Relaxed structures: TiTa2NbAl12

One point defect at a time was put into TiTa2NbAl12: Ta-on-Al antisite (site 2 of 6); Al vacancy (site 5 of 6); Al-on-Ta antisite. The perfect cell has 32 atoms. Its lattice was held, and the atoms relaxed.

TiTa2NbAl12 (Pmmm), relaxed in r2SCAN (VASP):
{"group": "Pmmm", "cell": {"a": 3.825, "b": 7.66, "c": 8.546}, "sites": [["Al", "1c", 0, 0, 0.5], ["Al", "1g", 0, 0.5, 0.5], ["Al", "2o", 0.5, 0.2527, 0], ["Al", "2s", 0.5, 0, 0.2501], ["Al", "2t", 0.5, 0.5, 0.2491], ["Al", "4u", 0, 0.2504, 0.2498], ["Nb", "1a", 0, 0, 0], ["Ta", "2p", 0.5, 0.25, 0.5], ["Ti", "1e", 0, 0.5, 0]]}

TiTa2NbAl12 (Pmmm), relaxed in PBEsol (VASP):
{"group": "Pmmm", "cell": {"a": 3.82, "b": 7.651, "c": 8.545}, "sites": [["Al", "1c", 0, 0, 0.5], ["Al", "1g", 0, 0.5, 0.5], ["Al", "2o", 0.5, 0.2529, 0], ["Al", "2s", 0.5, 0, 0.2499], ["Al", "2t", 0.5, 0.5, 0.2488], ["Al", "4u", 0, 0.2504, 0.2496], ["Nb", "1a", 0, 0, 0], ["Ta", "2p", 0.5, 0.2501, 0.5], ["Ti", "1e", 0, 0.5, 0]]}

A neutral Ta-on-Al antisite (site 2 of 6) in TiTa2NbAl12 (Pmmm), 32-atom cell, relaxed in r2SCAN (VASP):
{"group": "Cmmm", "cell": {"a": 7.65, "b": 17.093, "c": 7.66}, "sites": [["Al", "2b", 0, 0.5, 0], ["Al", "2c", 0, 0.5, 0.5], ["Al", "2d", 0, 0, 0.5], ["Al", "8m", 0.25, 0.25, 0.2533], ["Al", "8n", 0, 0.1239, 0.2532], ["Al", "8n", 0, 0.374, 0.2518], ["Al", "8p", 0.2465, 0.3758, 0], ["Al", "8q", 0.2481, 0.3738, 0.5], ["Nb", "4i", 0, 0.2491, 0], ["Ta", "2a", 0, 0, 0], ["Ta", "8o", 0.2437, 0.5, 0.255], ["Ti", "4j", 0, 0.248, 0.5]]}

A neutral Ta-on-Al antisite (site 2 of 6) in TiTa2NbAl12 (Pmmm), 32-atom cell, relaxed in PBEsol (VASP):
{"group": "Cmmm", "cell": {"a": 7.64, "b": 17.09, "c": 7.651}, "sites": [["Al", "2a", 0, 0, 0], ["Al", "2c", 0, 0.5, 0.5], ["Al", "2d", 0, 0, 0.5], ["Al", "8m", 0.25, 0.25, 0.2533], ["Al", "8n", 0, 0.126, 0.2515], ["Al", "8n", 0, 0.3761, 0.2525], ["Al", "8p", 0.2472, 0.1241, 0], ["Al", "8q", 0.2484, 0.1262, 0.5], ["Nb", "4i", 0, 0.2505, 0], ["Ta", "2b", 0, 0.5, 0], ["Ta", "8o", 0.2443, 0, 0.2547], ["Ti", "4j", 0, 0.2519, 0.5]]}

A neutral Al vacancy (site 5 of 6) in TiTa2NbAl12 (Pmmm), 32-atom cell, relaxed in r2SCAN (VASP):
{"group": "Cmmm", "cell": {"a": 7.65, "b": 17.093, "c": 7.66}, "sites": [["Al", "2a", 0, 0, 0], ["Al", "2b", 0, 0.5, 0], ["Al", "2c", 0, 0.5, 0.5], ["Al", "8m", 0.25, 0.25, 0.253], ["Al", "8n", 0, 0.122, 0.2526], ["Al", "8n", 0, 0.3755, 0.251], ["Al", "8p", 0.2494, 0.1245, 0], ["Al", "8q", 0.2464, 0.1222, 0.5], ["Nb", "4i", 0, 0.2497, 0], ["Ta", "8o", 0.2474, 0.5, 0.2482], ["Ti", "4j", 0, 0.2492, 0.5]]}

A neutral Al vacancy (site 5 of 6) in TiTa2NbAl12 (Pmmm), 32-atom cell, relaxed in PBEsol (VASP):
{"group": "Cmmm", "cell": {"a": 7.64, "b": 17.09, "c": 7.651}, "sites": [["Al", "2a", 0, 0, 0], ["Al", "2b", 0, 0.5, 0], ["Al", "2d", 0, 0, 0.5], ["Al", "8m", 0.25, 0.25, 0.2533], ["Al", "8n", 0, 0.1247, 0.2512], ["Al", "8n", 0, 0.3781, 0.253], ["Al", "8p", 0.2492, 0.3754, 0], ["Al", "8q", 0.2459, 0.378, 0.5], ["Nb", "4i", 0, 0.2502, 0], ["Ta", "8o", 0.2477, 0, 0.2486], ["Ti", "4j", 0, 0.2509, 0.5]]}

A neutral Al-on-Ta antisite in TiTa2NbAl12 (Pmmm), 32-atom cell, relaxed in r2SCAN (VASP):
{"group": "Cmm2", "cell": {"a": 7.65, "b": 17.093, "c": 7.66}, "sites": [["Al", "2b", 0, 0.5, 0.2484], ["Al", "4d", 0.2492, 0, 0.9984], ["Al", "4d", 0.2496, 0, 0.4998], ["Al", "4e", 0, 0.1243, 0.9982], ["Al", "4e", 0, 0.1251, 0.5021], ["Al", "4e", 0, 0.2506, 0.7479], ["Al", "4e", 0, 0.251, 0.2536], ["Al", "4e", 0, 0.3743, 0.504], ["Al", "4e", 0, 0.3752, 0.9956], ["Al", "8f", 0.2449, 0.1254, 0.251], ["Al", "8f", 0.2478, 0.125, 0.7494], ["Nb", "4c", 0.25, 0.25, 0.0022], ["Ta", "2a", 0, 0, 0.2493], ["Ta", "2a", 0, 0, 0.7497], ["Ta", "2b", 0, 0.5, 0.7491], ["Ti", "4c", 0.25, 0.25, 0.4992]]}

A neutral Al-on-Ta antisite in TiTa2NbAl12 (Pmmm), 32-atom cell, relaxed in PBEsol (VASP):
{"group": "Cmm2", "cell": {"a": 7.64, "b": 17.09, "c": 7.651}, "sites": [["Al", "2a", 0, 0, 0.7516], ["Al", "4d", 0.2491, 0.5, 0.0017], ["Al", "4d", 0.2495, 0.5, 0.5001], ["Al", "4e", 0, 0.1251, 0.0049], ["Al", "4e", 0, 0.1261, 0.4954], ["Al", "4e", 0, 0.2487, 0.7462], ["Al", "4e", 0, 0.2495, 0.2523], ["Al", "4e", 0, 0.3747, 0.4977], ["Al", "4e", 0, 0.3755, 0.002], ["Al", "8f", 0.2442, 0.3742, 0.749], ["Al", "8f", 0.2477, 0.3749, 0.2506], ["Nb", "4c", 0.25, 0.25, 0.9979], ["Ta", "2a", 0, 0, 0.251], ["Ta", "2b", 0, 0.5, 0.2504], ["Ta", "2b", 0, 0.5, 0.7506], ["Ti", "4c", 0.25, 0.25, 0.5008]]}
